Relaxed structures: La2ZnIrO6

Films of La2ZnIrO6 with (010) faces were cut to different thicknesses. Each has the bulk's composition, and bare surfaces. The in-plane lattice was held at the bulk's, and all atoms relaxed.

La2ZnIrO6 (P21/c), spin-polarized, relaxed in HSE06:
{"group": "P2_1/c", "cell": {"a": 5.563, "b": 5.75, "c": 9.596, "beta": 125.05}, "sites": [["Ir", "2d", 0.5, 0, 0.5], ["La", "4e", 0.2326, 0.5559, 0.2484], ["O", "4e", 0.1539, 0.7029, 0.9502], ["O", "4e", 0.2618, 0.2141, 0.9528], ["O", "4e", 0.3471, 0.5232, 0.7558], ["Zn", "2a", 0, 0, 0]]}

La2ZnIrO6 (P21/c), spin-polarized, relaxed in r2SCAN+D3(BJ):
{"group": "P2_1/c", "cell": {"a": 5.578, "b": 5.693, "c": 9.609, "beta": 125.15}, "sites": [["Ir", "2d", 0.5, 0, 0.5], ["La", "4e", 0.2355, 0.5514, 0.2488], ["O", "4e", 0.1559, 0.7055, 0.9521], ["O", "4e", 0.2581, 0.213, 0.9548], ["O", "4e", 0.3419, 0.5178, 0.7539], ["Zn", "2a", 0, 0, 0]]}

The (010) surface of La2ZnIrO6 (P21/c), 5.7 Å film, spin-polarized, relaxed in HSE06:
20
Lattice="5.5623 -0.0165 0 -0.0267 7.8546 0 0 0 18.2595" pbc="T T F"
O 1.09 0.127 6.689
O 0.851 3.797 6.781
La 0.159 5.848 7.493
Ir 2.733 0.044 7.691
O 3.252 1.954 7.706
Zn 2.544 3.803 7.765
O 2.484 5.904 7.828
La 0.101 1.957 7.931
O 4.43 7.554 8.662
O 4.485 4.291 8.93
O 1.718 0.372 9.33
O 1.663 3.635 9.597
La 2.868 5.876 10.329
O 5.278 1.968 10.432
Zn 5.312 7.722 10.494
Ir 5.501 3.963 10.569
O 0.457 5.89 10.554
La 2.953 1.913 10.766
O 3.619 7.716 11.479
O 3.858 4.046 11.57

The (010) surface of La2ZnIrO6 (P21/c), 5.7 Å film, spin-polarized, relaxed in PBEsol:
20
Lattice="5.5073 0.0002 0 -0.003 7.8536 0 0 0 18.2595" pbc="T T F"
O 1.079 0.137 6.666
O 0.916 3.807 6.777
La 0.124 5.856 7.328
O 3.258 1.939 7.51
Ir 2.692 0.072 7.729
Zn 2.573 3.808 7.821
La 0.117 1.974 7.916
O 2.355 5.933 7.937
O 4.439 7.507 8.654
O 4.461 4.31 8.83
O 1.709 0.383 9.429
O 1.687 3.58 9.605
O 5.11 2.007 10.322
La 2.87 5.901 10.344
Zn 5.325 7.735 10.439
Ir 5.445 3.999 10.531
O 0.503 5.865 10.749
La 2.879 1.929 10.932
O 3.668 7.734 11.482
O 3.831 4.064 11.593

The (010) surface of La2ZnIrO6 (P21/c), 5.7 Å film, spin-polarized, relaxed in r2SCAN:
20
Lattice="5.5899 -0.0155 0 -0.0255 7.8773 0 0 0 18.2595" pbc="T T F"
O 1.135 0.136 6.662
O 0.872 3.809 6.796
La 0.148 5.863 7.554
Ir 2.745 0.034 7.679
O 3.229 1.971 7.824
Zn 2.58 3.838 7.757
O 2.519 5.904 7.808
La 0.093 1.984 7.933
O 4.442 7.595 8.681
O 4.482 4.251 8.882
O 1.699 0.32 9.377
O 1.66 3.664 9.579
La 2.875 5.915 10.327
O 0.422 5.918 10.436
O 5.327 1.957 10.451
Zn 5.363 7.769 10.502
Ir 5.527 3.965 10.58
La 2.955 1.916 10.705
O 3.654 7.74 11.464
O 3.917 4.067 11.597

The (010) surface of La2ZnIrO6 (P21/c), 5.7 Å film, spin-polarized, relaxed in r2SCAN+D3(BJ):
20
Lattice="5.5778 -0.0151 0 -0.0249 7.858 0 0 0 18.2595" pbc="T T F"
O 1.131 0.13 6.653
O 0.857 3.804 6.788
La 0.147 5.852 7.571
Ir 2.741 0.033 7.669
Zn 2.57 3.833 7.743
O 3.214 1.972 7.818
O 2.531 5.884 7.803
La 0.095 1.979 7.93
O 4.433 7.587 8.69
O 4.48 4.226 8.897
O 1.704 0.305 9.363
O 1.656 3.666 9.569
La 2.871 5.9 10.33
O 0.413 5.908 10.441
O 5.332 1.947 10.456
Zn 5.346 7.755 10.517
Ir 5.518 3.954 10.59
La 2.948 1.916 10.688
O 3.634 7.726 11.471
O 3.908 4.052 11.607

The (010) surface of La2ZnIrO6 (P21/c), 8.6 Å film, spin-polarized, relaxed in HSE06:
30
Lattice="5.5623 -0.0165 0 -0.0267 7.8546 0 0 0 21.1243" pbc="T T F"
O 1.035 0.189 6.701
O 0.794 3.823 6.777
La 0.021 5.865 7.426
O 3.217 1.95 7.484
Ir 2.67 0.084 7.682
Zn 2.527 3.808 7.72
O 2.326 5.945 7.818
La 5.542 2.008 7.924
O 4.346 7.525 8.791
O 4.395 4.326 8.867
O 1.772 0.295 9.403
O 1.638 3.605 9.534
La 2.852 5.874 10.191
O 5.097 1.98 10.419
Zn 0 0 10.562
Ir -0.013 3.927 10.562
O 0.438 5.858 10.705
La 2.684 1.964 10.933
O 3.898 4.233 11.59
O 3.763 7.543 11.721
O 1.19 0.314 12.333
O 1.141 3.512 12.257
La -0.006 5.83 13.2
O 3.21 1.893 13.307
Zn 3.009 4.03 13.404
Ir 2.866 7.754 13.442
O 2.318 5.888 13.641
La 5.515 1.973 13.698
O 4.742 4.015 14.347
O 4.501 7.649 14.423

The (010) surface of La2ZnIrO6 (P21/c), 8.6 Å film, spin-polarized, relaxed in PBEsol:
30
Lattice="5.5073 0.0002 0 -0.003 7.8536 0 0 0 21.1243" pbc="T T F"
O 1.05 0.217 6.701
O 0.822 3.869 6.805
La 0.044 5.922 7.428
O 3.226 1.983 7.452
Ir 2.689 0.122 7.702
Zn 2.552 3.852 7.721
O 2.366 5.97 7.819
La 0.042 2.046 7.953
O 4.368 7.561 8.815
O 4.395 4.359 8.882
O 1.769 0.262 9.427
O 1.661 3.594 9.52
La 2.829 5.886 10.201
O 5.047 1.971 10.41
Zn 0 0 10.562
Ir -0.002 3.927 10.562
O 0.457 5.883 10.715
La 2.675 1.968 10.924
O 3.844 4.26 11.605
O 3.736 7.592 11.697
O 1.109 3.495 12.243
O 1.136 0.293 12.309
La 5.462 5.808 13.171
O 3.139 1.884 13.305
Zn 2.952 4.002 13.403
Ir 2.815 7.732 13.423
La 5.46 1.932 13.697
O 2.278 5.871 13.673
O 4.682 3.985 14.319
O 4.454 7.637 14.424

The (010) surface of La2ZnIrO6 (P21/c), 8.6 Å film, spin-polarized, relaxed in r2SCAN:
30
Lattice="5.5899 -0.0155 0 -0.0255 7.8773 0 0 0 21.1243" pbc="T T F"
O 1.053 0.203 6.703
O 0.81 3.859 6.805
O 3.227 1.982 7.514
La 0.025 5.91 7.487
Ir 2.696 0.1 7.691
Zn 2.551 3.852 7.726
O 2.368 5.964 7.833
La -0.006 2.048 7.934
O 4.37 7.582 8.831
O 4.395 4.327 8.878
O 1.76 0.266 9.413
O 1.646 3.613 9.526
La 2.844 5.897 10.23
O 5.152 1.97 10.472
Zn 0 0 10.562
Ir -0.013 3.939 10.562
O 0.413 5.892 10.652
La 2.72 1.965 10.895
O 3.918 4.249 11.598
O 3.805 7.596 11.711
O 1.17 3.535 12.247
O 1.194 0.28 12.293
La 5.57 5.813 13.191
O 3.197 1.898 13.291
Zn 3.013 4.009 13.398
Ir 2.868 7.762 13.434
La 5.54 1.952 13.637
O 2.337 5.879 13.611
O 4.754 4.002 14.319
O 4.511 7.659 14.422

The (010) surface of La2ZnIrO6 (P21/c), 8.6 Å film, spin-polarized, relaxed in r2SCAN+D3(BJ):
30
Lattice="5.5778 -0.0151 0 -0.0249 7.858 0 0 0 21.1243" pbc="T T F"
O 1.05 0.201 6.702
O 0.803 3.85 6.808
O 3.217 1.98 7.524
La 0.021 5.897 7.499
Ir 2.691 0.098 7.692
Zn 2.547 3.847 7.727
O 2.369 5.945 7.835
La -0.004 2.042 7.942
O 4.358 7.567 8.84
O 4.381 4.311 8.885
O 1.753 0.265 9.411
O 1.641 3.604 9.524
La 2.835 5.883 10.236
O 5.145 1.962 10.483
Zn 0 0 10.562
Ir -0.012 3.929 10.562
O 0.408 5.881 10.642
La 2.718 1.96 10.888
O 3.911 4.239 11.6
O 3.799 7.578 11.713
O 1.172 3.532 12.239
O 1.194 0.276 12.284
La 5.557 5.8 13.182
O 3.184 1.898 13.289
Zn 3.006 3.995 13.397
Ir 2.862 7.745 13.432
La 5.532 1.946 13.626
O 2.335 5.863 13.601
O 4.75 3.992 14.316
O 4.503 7.642 14.422

The (010) surface of La2ZnIrO6 (P21/c), 11.5 Å film, spin-polarized, relaxed in HSE06:
40
Lattice="5.5623 -0.0165 0 -0.0267 7.8546 0 0 0 23.9891" pbc="T T F"
O 1.064 0.186 6.702
O 0.839 3.828 6.773
La 0.062 5.868 7.433
O 3.25 1.941 7.454
Ir 2.7 0.084 7.686
Zn 2.568 3.81 7.729
O 2.353 5.95 7.84
La 0.017 2.027 7.889
O 4.386 7.528 8.764
O 4.402 4.32 8.861
O 1.842 0.273 9.432
O 1.653 3.549 9.527
La 2.906 5.866 10.218
O 5.103 1.974 10.376
Zn 5.547 -0.011 10.505
Ir 0.005 3.908 10.548
O 0.486 5.839 10.638
La 2.765 1.947 10.934
O 3.971 4.226 11.694
O 3.9 7.43 11.768
O 1.132 3.511 12.221
O 1.203 0.307 12.295
La 5.532 5.866 13.055
O 3.281 1.904 13.351
Ir 2.773 7.827 13.441
Zn 2.753 3.924 13.484
O 2.308 5.91 13.614
La 0.139 1.947 13.772
O 4.421 7.468 14.462
O 4.609 4.192 14.557
O 1.634 0.401 15.128
O 1.619 3.609 15.225
O 5.147 2.015 16.149
La 2.785 5.946 16.1
Ir 5.468 4.003 16.303
Zn 5.336 7.729 16.26
O 0.455 5.876 16.535
La 2.857 1.932 16.556
O 3.606 7.747 17.216
O 3.832 4.105 17.287

The (010) surface of La2ZnIrO6 (P21/c), 11.5 Å film, spin-polarized, relaxed in PBEsol:
40
Lattice="5.5073 0.0002 0 -0.003 7.8536 0 0 0 23.9891" pbc="T T F"
O 1.066 0.197 6.709
O 0.873 3.857 6.813
O 3.253 1.946 7.402
La 0.082 5.9 7.465
Ir 2.7 0.117 7.719
Zn 2.589 3.827 7.753
La 0.072 2.036 7.929
O 2.382 5.974 7.854
O 4.391 7.558 8.796
O 4.369 4.313 8.853
O 1.826 0.242 9.469
O 1.666 3.513 9.524
La 2.876 5.855 10.232
O 5.024 1.957 10.379
Zn 5.49 0.006 10.521
Ir 5.491 3.894 10.544
O 0.472 5.857 10.588
La 2.722 1.941 10.977
O 3.877 4.244 11.723
O 3.825 7.45 11.785
O 1.073 3.523 12.204
O 1.125 0.317 12.266
La 5.474 5.868 13.012
O 3.228 1.93 13.401
Ir 2.736 7.821 13.445
Zn 2.735 3.933 13.468
O 2.269 5.883 13.61
La 0.124 1.928 13.757
O 4.579 4.169 14.52
O 4.418 7.44 14.465
O 1.617 0.386 15.136
O 1.639 3.631 15.193
O 5.138 2.048 16.135
La 2.824 5.963 16.06
Zn 5.341 7.754 16.236
Ir 5.452 4.044 16.27
La 2.838 1.974 16.525
O 0.497 5.873 16.588
O 3.625 7.784 17.176
O 3.818 4.124 17.28

The (010) surface of La2ZnIrO6 (P21/c), 11.5 Å film, spin-polarized, relaxed in r2SCAN:
40
Lattice="5.5899 -0.0155 0 -0.0255 7.8773 0 0 0 23.9891" pbc="T T F"
O 1.076 0.191 6.717
O 0.854 3.856 6.813
O 3.259 1.965 7.477
La 0.062 5.904 7.5
Ir 2.721 0.095 7.709
Zn 2.589 3.842 7.75
La 0.027 2.04 7.907
O 2.386 5.963 7.872
O 4.407 7.576 8.813
O 4.392 4.314 8.88
O 1.827 0.24 9.461
O 1.662 3.542 9.532
La 2.902 5.877 10.266
O 5.151 1.959 10.432
Zn 5.584 -0.014 10.518
Ir 0.003 3.913 10.557
O 0.456 5.867 10.601
La 2.795 1.938 10.922
O 3.988 4.22 11.72
O 3.939 7.468 11.774
O 1.157 3.537 12.215
O 1.205 0.289 12.269
La -0.013 5.885 13.067
O 3.264 1.92 13.388
Ir 2.785 7.844 13.433
Zn 2.776 3.932 13.471
O 2.343 5.905 13.557
La 0.12 1.946 13.723
O 4.609 4.171 14.529
O 4.444 7.473 14.457
O 1.61 0.383 15.109
O 1.625 3.645 15.176
O 5.193 2.017 16.117
La 2.809 5.971 16.082
Zn 5.372 7.773 16.239
Ir 5.503 4.026 16.28
La 2.87 1.957 16.489
O 0.451 5.911 16.512
O 3.636 7.787 17.176
O 3.859 4.122 17.272

The (010) surface of La2ZnIrO6 (P21/c), 11.5 Å film, spin-polarized, relaxed in r2SCAN+D3(BJ):
40
Lattice="5.5778 -0.0151 0 -0.0249 7.858 0 0 0 23.9891" pbc="T T F"
O 1.073 0.187 6.723
O 0.847 3.846 6.825
O 3.25 1.963 7.491
La 0.058 5.89 7.522
Ir 2.716 0.093 7.716
Zn 2.584 3.837 7.759
La 0.029 2.033 7.924
O 2.387 5.945 7.884
O 4.397 7.564 8.826
O 4.379 4.298 8.895
O 1.823 0.242 9.464
O 1.658 3.533 9.538
La 2.893 5.863 10.281
Zn 5.575 -0.014 10.525
O 5.145 1.95 10.453
Ir 0.003 3.903 10.562
O 0.452 5.857 10.594
La 2.792 1.933 10.924
O 3.98 4.209 11.727
O 3.934 7.453 11.776
O 1.158 3.532 12.213
O 1.204 0.287 12.262
La -0.009 5.87 13.065
O 3.253 1.92 13.395
Ir 2.779 7.825 13.427
Zn 2.774 3.922 13.464
O 2.344 5.887 13.536
La 0.117 1.942 13.708
O 4.599 4.163 14.525
O 4.435 7.455 14.451
O 1.602 0.377 15.094
O 1.62 3.643 15.163
O 5.189 2.008 16.105
La 2.806 5.954 16.065
Zn 5.361 7.758 16.23
Ir 5.493 4.015 16.273
La 2.859 1.953 16.467
O 0.449 5.899 16.498
O 3.623 7.768 17.164
O 3.85 4.109 17.266
